Relaxed structures: Ni3Si

Films of Ni3Si with (100) faces were cut to different thicknesses. Each has the bulk's composition, and bare surfaces. The in-plane lattice was held at the bulk's, and all atoms relaxed.

Ni3Si (I4/mmm), relaxed in r2SCAN+rVV10:
{"group": "I4/mmm", "cell": {"a": 3.484, "c": 13.654}, "sites": [["Ni", "4c", 0, 0.5, 0], ["Ni", "4d", 0, 0.5, 0.25], ["Ni", "4e", 0, 0, 0.1243], ["Si", "4e", 0, 0, 0.3726]]}

The (100) surface of Ni3Si (I4/mmm), 3.5 Å film, relaxed in r2SCAN:
16
Lattice="3.4929 0 0 0 13.6897 0 0 0 14.7437" pbc="T T F"
Ni 1.746 5.048 6.185
Ni 0 6.845 6.157
Ni 1.746 8.641 6.185
Ni 0 3.11 6.547
Ni 0 10.579 6.547
Ni 0 0 6.893
Si 1.746 1.693 7.07
Si 1.746 11.997 7.07
Si 0 5.152 7.674
Si 0 8.538 7.674
Ni 1.746 6.845 7.85
Ni 1.746 3.734 8.197
Ni 1.746 9.955 8.197
Ni 1.746 0 8.587
Ni 0 1.797 8.558
Ni 0 11.893 8.558

The (100) surface of Ni3Si (I4/mmm), 3.5 Å film, relaxed in PBEsol:
16
Lattice="3.4868 0 0 0 13.6916 0 0 0 14.7437" pbc="T T F"
Ni 1.743 5.05 6.211
Ni 0 6.846 6.181
Ni 1.743 8.642 6.211
Ni 0 3.134 6.542
Ni 0 10.557 6.542
Ni 0 0 6.872
Si 1.743 1.691 7.037
Si 1.743 12.001 7.037
Si 0 5.155 7.707
Si 0 8.537 7.707
Ni 1.743 6.846 7.872
Ni 1.743 3.711 8.202
Ni 1.743 9.98 8.202
Ni 0 1.796 8.533
Ni 0 11.895 8.533
Ni 1.743 0 8.562

The (100) surface of Ni3Si (I4/mmm), 3.5 Å film, relaxed in r2SCAN+rVV10:
16
Lattice="3.4837 0 0 0 13.6534 0 0 0 14.7437" pbc="T T F"
Ni 1.742 5.038 6.199
Ni 0 6.827 6.174
Ni 1.742 8.616 6.199
Ni 0 3.113 6.542
Ni 0 10.541 6.542
Ni 0 0 6.874
Si 1.742 1.689 7.048
Si 1.742 11.965 7.048
Si 0 5.138 7.696
Si 0 8.515 7.696
Ni 1.742 6.827 7.87
Ni 1.742 3.714 8.202
Ni 1.742 9.939 8.202
Ni 0 1.789 8.544
Ni 0 11.864 8.544
Ni 1.742 0 8.57

The (100) surface of Ni3Si (I4/mmm), 5.2 Å film, relaxed in r2SCAN:
24
Lattice="3.4929 0 0 0 13.6897 0 0 0 16.4871" pbc="T T F"
Ni 0 0 6.413
Si 1.746 1.695 6.542
Ni 0 3.234 6.489
Ni 0 10.455 6.489
Si 1.746 11.995 6.542
Ni 1.746 5.085 6.638
Ni 1.746 8.605 6.638
Ni 0 6.845 6.663
Ni 1.746 0 8.244
Ni 0 1.616 8.244
Ni 1.746 3.314 8.244
Si 0 5.026 8.244
Ni 1.746 6.845 8.244
Si 0 8.664 8.244
Ni 1.746 10.376 8.244
Ni 0 12.074 8.244
Ni 1.746 5.085 9.849
Ni 0 6.845 9.824
Ni 1.746 8.605 9.849
Si 1.746 1.695 9.945
Si 1.746 11.995 9.945
Ni 0 3.234 9.998
Ni 0 10.455 9.998
Ni 0 0 10.074

The (100) surface of Ni3Si (I4/mmm), 5.2 Å film, relaxed in PBEsol:
24
Lattice="3.4868 0 0 0 13.6916 0 0 0 16.4871" pbc="T T F"
Ni 0 0 6.423
Si 1.743 1.696 6.546
Ni 0 3.252 6.496
Ni 0 10.439 6.496
Si 1.743 11.996 6.546
Ni 1.743 5.088 6.632
Ni 1.743 8.604 6.632
Ni 0 6.846 6.651
Ni 1.743 0 8.244
Ni 0 1.624 8.244
Ni 1.743 3.322 8.244
Si 0 5.042 8.244
Ni 1.743 6.846 8.244
Si 0 8.649 8.244
Ni 1.743 10.369 8.244
Ni 0 12.067 8.244
Ni 0 6.846 9.836
Si 1.743 1.696 9.941
Ni 1.743 5.088 9.855
Ni 1.743 8.604 9.855
Si 1.743 11.996 9.941
Ni 0 3.252 9.992
Ni 0 10.439 9.992
Ni 0 0 10.064

The (100) surface of Ni3Si (I4/mmm), 5.2 Å film, relaxed in r2SCAN+rVV10:
24
Lattice="3.4837 0 0 0 13.6534 0 0 0 16.4871" pbc="T T F"
Ni 0 0 6.416
Si 1.742 1.692 6.54
Ni 0 3.234 6.492
Ni 0 10.419 6.492
Si 1.742 11.962 6.54
Ni 1.742 5.074 6.634
Ni 1.742 8.58 6.634
Ni 0 6.827 6.658
Ni 1.742 0 8.244
Ni 0 1.615 8.244
Ni 1.742 3.309 8.244
Si 0 5.016 8.244
Ni 1.742 6.827 8.244
Si 0 8.637 8.244
Ni 1.742 10.344 8.244
Ni 0 12.039 8.244
Ni 0 6.827 9.829
Si 1.742 1.692 9.947
Ni 1.742 5.074 9.854
Ni 1.742 8.58 9.854
Si 1.742 11.962 9.947
Ni 0 3.234 9.995
Ni 0 10.419 9.995
Ni 0 0 10.071

The (100) surface of Ni3Si (I4/mmm), 7.0 Å film, relaxed in r2SCAN:
32
Lattice="3.4929 0 0 0 13.6897 0 0 0 18.2305" pbc="T T F"
Ni 0 0 6.526
Ni 0 3.133 6.491
Ni 1.746 5.027 6.534
Ni 0 6.845 6.517
Ni 1.746 8.663 6.534
Ni 0 10.557 6.491
Si 1.746 1.636 6.687
Si 1.746 12.053 6.687
Si 0 5.03 8.048
Si 0 8.66 8.048
Ni 1.746 6.845 8.108
Ni 1.746 3.346 8.254
Ni 1.746 10.343 8.254
Ni 1.746 0 8.378
Ni 0 1.645 8.394
Ni 0 12.045 8.394
Ni 1.746 5.2 9.837
Ni 1.746 8.49 9.837
Ni 0 6.845 9.852
Ni 0 3.499 9.976
Ni 0 10.191 9.976
Ni 0 0 10.122
Si 1.746 1.815 10.183
Si 1.746 11.874 10.183
Si 0 5.208 11.544
Si 0 8.481 11.544
Ni 1.746 0 11.714
Ni 0 1.818 11.697
Ni 1.746 3.712 11.74
Ni 1.746 6.845 11.705
Ni 1.746 9.978 11.74
Ni 0 11.872 11.697

The (100) surface of Ni3Si (I4/mmm), 7.0 Å film, relaxed in PBEsol:
32
Lattice="3.4868 0 0 0 13.6916 0 0 0 18.2305" pbc="T T F"
Ni 0 0 6.531
Ni 0 3.16 6.496
Ni 1.743 5.034 6.535
Ni 0 6.846 6.517
Ni 1.743 8.658 6.535
Ni 0 10.531 6.496
Si 1.743 1.643 6.685
Si 1.743 12.048 6.685
Si 0 5.043 8.061
Ni 1.743 6.846 8.12
Si 0 8.649 8.061
Ni 1.743 3.354 8.255
Ni 1.743 10.338 8.255
Ni 1.743 0 8.372
Ni 0 1.651 8.382
Ni 0 12.041 8.382
Ni 1.743 5.195 9.849
Ni 1.743 8.497 9.849
Ni 0 6.846 9.859
Ni 0 3.492 9.975
Ni 0 10.199 9.975
Ni 0 0 10.111
Si 1.743 1.803 10.169
Si 1.743 11.889 10.169
Si 0 5.202 11.546
Si 0 8.489 11.546
Ni 1.743 0 11.713
Ni 0 1.812 11.695
Ni 1.743 3.685 11.735
Ni 1.743 6.846 11.7
Ni 1.743 10.006 11.735
Ni 0 11.88 11.695

The (100) surface of Ni3Si (I4/mmm), 7.0 Å film, relaxed in r2SCAN+rVV10:
32
Lattice="3.4837 0 0 0 13.6534 0 0 0 18.2305" pbc="T T F"
Ni 0 0 6.525
Ni 0 3.138 6.494
Ni 1.742 5.019 6.535
Ni 0 6.827 6.519
Ni 1.742 8.635 6.535
Ni 0 10.516 6.494
Si 1.742 1.637 6.682
Si 1.742 12.016 6.682
Si 0 5.022 8.057
Ni 1.742 6.827 8.116
Si 0 8.632 8.057
Ni 1.742 3.341 8.255
Ni 1.742 10.312 8.255
Ni 1.742 0 8.374
Ni 0 1.643 8.388
Ni 0 12.011 8.388
Ni 1.742 5.184 9.843
Ni 1.742 8.469 9.843
Ni 0 6.827 9.857
Ni 0 3.485 9.975
Ni 0 10.168 9.975
Ni 0 0 10.114
Si 1.742 1.805 10.174
Si 1.742 11.848 10.174
Si 0 5.189 11.548
Si 0 8.464 11.548
Ni 1.742 0 11.712
Ni 0 1.808 11.695
Ni 1.742 3.689 11.737
Ni 1.742 6.827 11.705
Ni 1.742 9.964 11.737
Ni 0 11.845 11.695

The (100) surface of Ni3Si (I4/mmm), 8.7 Å film, relaxed in r2SCAN:
40
Lattice="3.4929 0 0 0 13.6897 0 0 0 19.9739" pbc="T T F"
Ni 0 0 6.446
Ni 0 3.265 6.478
Ni 0 10.424 6.478
Si 1.746 1.719 6.603
Ni 1.746 5.107 6.584
Ni 0 6.845 6.627
Ni 1.746 8.583 6.584
Si 1.746 11.971 6.603
Ni 1.746 0 8.233
Ni 1.746 3.402 8.242
Si 0 5.074 8.191
Ni 1.746 6.845 8.245
Si 0 8.615 8.191
Ni 1.746 10.288 8.242
Ni 0 1.677 8.271
Ni 0 12.012 8.271
Ni 0 0 9.987
Si 1.746 1.769 9.987
Ni 0 3.446 9.987
Ni 1.746 5.167 9.987
Ni 0 6.845 9.987
Ni 1.746 8.522 9.987
Ni 0 10.243 9.987
Si 1.746 11.92 9.987
Ni 1.746 0 11.741
Ni 0 1.677 11.703
Ni 1.746 3.402 11.732
Ni 1.746 6.845 11.729
Ni 1.746 10.288 11.732
Ni 0 12.012 11.703
Si 0 5.074 11.783
Si 0 8.615 11.783
Ni 0 6.845 13.347
Si 1.746 1.719 13.371
Ni 1.746 5.107 13.39
Ni 1.746 8.583 13.39
Si 1.746 11.971 13.371
Ni 0 0 13.528
Ni 0 3.265 13.496
Ni 0 10.424 13.496

The (100) surface of Ni3Si (I4/mmm), 8.7 Å film, relaxed in PBEsol:
40
Lattice="3.4868 0 0 0 13.6916 0 0 0 19.9739" pbc="T T F"
Ni 0 0 6.459
Ni 0 3.278 6.486
Ni 0 10.414 6.486
Si 1.743 1.718 6.606
Ni 1.743 5.106 6.585
Ni 0 6.846 6.622
Ni 1.743 8.586 6.585
Si 1.743 11.974 6.606
Ni 1.743 0 8.238
Ni 1.743 3.403 8.245
Si 0 5.083 8.196
Ni 1.743 6.846 8.246
Si 0 8.609 8.196
Ni 1.743 10.289 8.245
Ni 0 1.681 8.272
Ni 0 12.011 8.272
Ni 0 0 9.987
Si 1.743 1.766 9.987
Ni 0 3.447 9.987
Ni 1.743 5.167 9.987
Ni 0 6.846 9.987
Ni 1.743 8.525 9.987
Ni 0 10.245 9.987
Si 1.743 11.926 9.987
Ni 1.743 0 11.736
Ni 0 1.681 11.702
Ni 1.743 3.403 11.729
Ni 1.743 6.846 11.728
Ni 1.743 10.289 11.729
Ni 0 12.011 11.702
Si 0 5.083 11.778
Si 0 8.609 11.778
Si 1.743 1.718 13.368
Ni 1.743 5.106 13.389
Ni 0 6.846 13.351
Ni 1.743 8.586 13.389
Si 1.743 11.974 13.368
Ni 0 0 13.515
Ni 0 3.278 13.488
Ni 0 10.414 13.488

The (100) surface of Ni3Si (I4/mmm), 8.7 Å film, relaxed in r2SCAN+rVV10:
40
Lattice="3.4837 0 0 0 13.6534 0 0 0 19.9739" pbc="T T F"
Ni 0 0 6.451
Ni 0 3.264 6.483
Ni 0 10.389 6.483
Si 1.742 1.716 6.603
Ni 1.742 5.095 6.585
Ni 0 6.827 6.627
Ni 1.742 8.558 6.585
Si 1.742 11.937 6.603
Ni 1.742 0 8.237
Ni 1.742 3.395 8.246
Si 0 5.064 8.197
Ni 1.742 6.827 8.248
Si 0 8.59 8.197
Ni 1.742 10.259 8.246
Ni 0 1.674 8.272
Ni 0 11.979 8.272
Ni 0 0 9.987
Si 1.742 1.762 9.987
Ni 0 3.435 9.987
Ni 1.742 5.152 9.987
Ni 0 6.827 9.987
Ni 1.742 8.501 9.987
Ni 0 10.218 9.987
Si 1.742 11.891 9.987
Ni 1.742 0 11.737
Ni 0 1.674 11.702
Ni 1.742 3.395 11.728
Ni 1.742 6.827 11.726
Ni 1.742 10.259 11.728
Ni 0 11.979 11.702
Si 0 5.064 11.777
Si 0 8.59 11.777
Ni 0 6.827 13.347
Si 1.742 1.716 13.371
Ni 1.742 5.095 13.389
Ni 1.742 8.558 13.389
Si 1.742 11.937 13.371
Ni 0 0 13.523
Ni 0 3.264 13.49
Ni 0 10.389 13.49
